Computed properties of Sn2GaSbS5 (R3m)

This crystal was modelled from Sn2BiSbTe5 (R3m; itself made from Ge2Bi2Te5 by substitution) by replacing Te by S, then replacing Bi by Ga.

The geometry is from rVV10 (our DFT code, 420 eV cutoff) under symmetry constraints. Values from r2SCAN+rVV10 (our DFT code) follow a separate relaxation.

Computing times, on virtual CPUs of a shared AMD EPYC server
Method | k-points | One run
rVV10 (our DFT code) | 9×9×9 | 97 s on 1 CPU
r2SCAN+rVV10 (our DFT code) | 9×9×9 | 1.7 min on 1 CPU
HSE06 (our DFT code) | 9×9×9 | 2.3 min on 16 CPUs
One run is the wall time to compute the 9-atom cell from scratch, at fixed geometry with those k-points, plus any analysis of its bands, orbitals and charges, which differs between methods.

Spin-orbit coupling is left out of the properties listed below, though the crystal holds Sb. The formation energy's elemental references include the S8 molecule. The density of states is a broadened average over interpolated bands, and can be 20% or more from the value at the Fermi level itself. The geometry comes from the rVV10 functional, which tends to make lattice constants too large, by up to about 3%. A review of the runs doubts the band gap from r2SCAN+rVV10 (our DFT code), as this method may have relaxed the cell to another structure than the given one.

Trigonal, R3m (No. 160, hexagonal axes), with a = 3.874 Å, c = 51.092 Å
Sn 3a (0, 0, 0.0836), 3a (0, 0, 0.4976)
Sb 3a (0, 0, 0.3056)
S 3a (0, 0, 0.6016), 3a (0, 0, 0.8023), 3a (0, 0, 0.2154), 3a (0, 0, 0.0006), 3a (0, 0, 0.3888)
Ga 3a (0, 0, 0.9045)

Property | rVV10 | r2SCAN+rVV10
Band gap (eV) | 0.00 | 0.42
Formation energy (eV/atom) | −0.484 | −0.478
Volume per atom (Å³) | 24.60 | 24.55
Density of states at E_F (states/eV per atom) | 0.20 | n/a
Highest phonon at Γ (cm⁻¹) | 287 | 330

It has no band gap in rVV10, and the states at the Fermi level are mainly S p and Ga s. Local-orbital LDA in the program SIESTA disagrees on the volume per atom, giving 21.96 Å³.

At 0 K, rVV10 finds a vibration that is very soft or unstable.